Relaxed structures: HfRuNiZn

In HfRuNiZn, one Ni atom in 8 was replaced by Li, Fe or Co. All runs used one cell of 32 atoms, in which the atoms and the lattice relaxed.

HfRuNiZn (Pmmm), relaxed in PBEsol:
{"group": "Pmmm", "cell": {"a": 3.388, "b": 4.036, "c": 4.112}, "sites": [["Hf", "1a", 0, 0, 0], ["Ni", "1d", 0.5, 0, 0.5], ["Ru", "1f", 0.5, 0.5, 0], ["Zn", "1g", 0, 0.5, 0.5]]}

HfRuNiZn (Pmmm), relaxed in r2SCAN+rVV10:
{"group": "Pmmm", "cell": {"a": 3.372, "b": 4.059, "c": 4.126}, "sites": [["Hf", "1a", 0, 0, 0], ["Ni", "1d", 0.5, 0, 0.5], ["Ru", "1f", 0.5, 0.5, 0], ["Zn", "1g", 0, 0.5, 0.5]]}

Li substituting for Ni in HfRuNiZn (Pmmm), 1 in 8, relaxed in r2SCAN:
{"group": "Immm", "cell": {"a": 8.118, "b": 8.346, "c": 13.577}, "sites": [["Hf", "8l", 0, 0.2499, 0.3751], ["Hf", "8l", 0, 0.2564, 0.1268], ["Li", "2a", 0, 0, 0], ["Ni", "2b", 0, 0.5, 0.5], ["Ni", "2c", 0, 0, 0.5], ["Ni", "2d", 0, 0.5, 0], ["Ni", "4i", 0, 0, 0.2482], ["Ni", "4j", 0, 0.5, 0.2506], ["Ru", "8k", 0.25, 0.25, 0.25], ["Ru", "8n", 0.2487, 0.2507, 0], ["Zn", "8m", 0.2485, 0, 0.3745], ["Zn", "8m", 0.2487, 0.5, 0.3732]]}

Li substituting for Ni in HfRuNiZn (Pmmm), 1 in 8, relaxed in PBEsol:
{"group": "Immm", "cell": {"a": 8.044, "b": 8.266, "c": 13.619}, "sites": [["Hf", "8l", 0, 0.2441, 0.1267], ["Hf", "8l", 0, 0.2502, 0.375], ["Li", "2d", 0, 0.5, 0], ["Ni", "2a", 0, 0, 0], ["Ni", "2b", 0, 0.5, 0.5], ["Ni", "2c", 0, 0, 0.5], ["Ni", "4i", 0, 0, 0.2505], ["Ni", "4j", 0, 0.5, 0.2479], ["Ru", "8k", 0.25, 0.25, 0.25], ["Ru", "8n", 0.249, 0.249, 0], ["Zn", "8m", 0.2485, 0.5, 0.3744], ["Zn", "8m", 0.2487, 0, 0.3736]]}

Li substituting for Ni in HfRuNiZn (Pmmm), 1 in 8, relaxed in r2SCAN+rVV10:
{"group": "Immm", "cell": {"a": 8.091, "b": 8.304, "c": 13.542}, "sites": [["Hf", "8l", 0, 0.2439, 0.1268], ["Hf", "8l", 0, 0.2501, 0.3751], ["Li", "2d", 0, 0.5, 0], ["Ni", "2a", 0, 0, 0], ["Ni", "2b", 0, 0.5, 0.5], ["Ni", "2c", 0, 0, 0.5], ["Ni", "4i", 0, 0, 0.2506], ["Ni", "4j", 0, 0.5, 0.2483], ["Ru", "8k", 0.25, 0.25, 0.25], ["Ru", "8n", 0.2488, 0.2494, 0], ["Zn", "8m", 0.2485, 0.5, 0.3745], ["Zn", "8m", 0.2487, 0, 0.3733]]}

Fe substituting for Ni in HfRuNiZn (Pmmm), 1 in 8, spin-polarized, relaxed in r2SCAN:
{"group": "Immm", "cell": {"a": 8.164, "b": 8.288, "c": 13.552}, "sites": [["Fe", "2a", 0, 0, 0], ["Hf", "8l", 0, 0.2499, 0.3755], ["Hf", "8l", 0, 0.2512, 0.1262], ["Ni", "2b", 0, 0.5, 0.5], ["Ni", "2c", 0, 0, 0.5], ["Ni", "2d", 0, 0.5, 0], ["Ni", "4i", 0, 0, 0.2501], ["Ni", "4j", 0, 0.5, 0.2504], ["Ru", "8k", 0.25, 0.25, 0.25], ["Ru", "8n", 0.2478, 0.2482, 0], ["Zn", "8m", 0.2478, 0.5, 0.3726], ["Zn", "8m", 0.2495, 0, 0.3756]]}

Fe substituting for Ni in HfRuNiZn (Pmmm), 1 in 8, spin-polarized, relaxed in PBEsol:
{"group": "Immm", "cell": {"a": 8.104, "b": 8.237, "c": 13.478}, "sites": [["Fe", "2d", 0, 0.5, 0], ["Hf", "8l", 0, 0.2503, 0.3751], ["Hf", "8l", 0, 0.253, 0.1244], ["Ni", "2a", 0, 0, 0], ["Ni", "2b", 0, 0.5, 0.5], ["Ni", "2c", 0, 0, 0.5], ["Ni", "4i", 0, 0, 0.2498], ["Ni", "4j", 0, 0.5, 0.2503], ["Ru", "8k", 0.25, 0.25, 0.25], ["Ru", "8n", 0.25, 0.2491, 0], ["Zn", "8m", 0.2495, 0, 0.375], ["Zn", "8m", 0.2496, 0, 0.1252]]}

Fe substituting for Ni in HfRuNiZn (Pmmm), 1 in 8, spin-polarized, relaxed in r2SCAN+rVV10:
{"group": "Immm", "cell": {"a": 8.132, "b": 8.253, "c": 13.518}, "sites": [["Fe", "2d", 0, 0.5, 0], ["Hf", "8l", 0, 0.2488, 0.1261], ["Hf", "8l", 0, 0.2502, 0.3755], ["Ni", "2a", 0, 0, 0], ["Ni", "2b", 0, 0.5, 0.5], ["Ni", "2c", 0, 0, 0.5], ["Ni", "4i", 0, 0, 0.2504], ["Ni", "4j", 0, 0.5, 0.25], ["Ru", "8k", 0.25, 0.25, 0.25], ["Ru", "8n", 0.2479, 0.2516, 0], ["Zn", "8m", 0.2478, 0, 0.3727], ["Zn", "8m", 0.2495, 0.5, 0.3755]]}

Co substituting for Ni in HfRuNiZn (Pmmm), 1 in 8, relaxed in r2SCAN:
{"group": "Immm", "cell": {"a": 8.195, "b": 8.306, "c": 13.396}, "sites": [["Co", "2d", 0, 0.5, 0], ["Hf", "8l", 0, 0.2501, 0.3748], ["Hf", "8l", 0, 0.2533, 0.1239], ["Ni", "2a", 0, 0, 0], ["Ni", "2b", 0, 0.5, 0.5], ["Ni", "2c", 0, 0, 0.5], ["Ni", "4i", 0, 0, 0.2495], ["Ni", "4j", 0, 0.5, 0.25], ["Ru", "8k", 0.25, 0.25, 0.25], ["Ru", "8n", 0.249, 0.2509, 0.5], ["Zn", "8m", 0.2495, 0, 0.1251], ["Zn", "8m", 0.25, 0, 0.3759]]}

Co substituting for Ni in HfRuNiZn (Pmmm), 1 in 8, relaxed in PBEsol:
{"group": "Immm", "cell": {"a": 8.108, "b": 8.236, "c": 13.449}, "sites": [["Co", "2d", 0, 0.5, 0], ["Hf", "8l", 0, 0.2501, 0.3748], ["Hf", "8l", 0, 0.2533, 0.1239], ["Ni", "2a", 0, 0, 0], ["Ni", "2b", 0, 0.5, 0.5], ["Ni", "2c", 0, 0, 0.5], ["Ni", "4i", 0, 0, 0.2495], ["Ni", "4j", 0, 0.5, 0.2502], ["Ru", "8k", 0.25, 0.25, 0.25], ["Ru", "8n", 0.249, 0.2508, 0.5], ["Zn", "8m", 0.2494, 0, 0.1251], ["Zn", "8m", 0.2498, 0, 0.3757]]}

Co substituting for Ni in HfRuNiZn (Pmmm), 1 in 8, relaxed in r2SCAN+rVV10:
{"group": "Immm", "cell": {"a": 8.163, "b": 8.268, "c": 13.368}, "sites": [["Co", "2a", 0, 0, 0], ["Hf", "8l", 0, 0.2467, 0.1239], ["Hf", "8l", 0, 0.2499, 0.3748], ["Ni", "2b", 0, 0.5, 0.5], ["Ni", "2c", 0, 0, 0.5], ["Ni", "2d", 0, 0.5, 0], ["Ni", "4i", 0, 0, 0.25], ["Ni", "4j", 0, 0.5, 0.2494], ["Ru", "8k", 0.25, 0.25, 0.25], ["Ru", "8n", 0.249, 0.2491, 0.5], ["Zn", "8m", 0.2495, 0.5, 0.1251], ["Zn", "8m", 0.2499, 0.5, 0.3758]]}
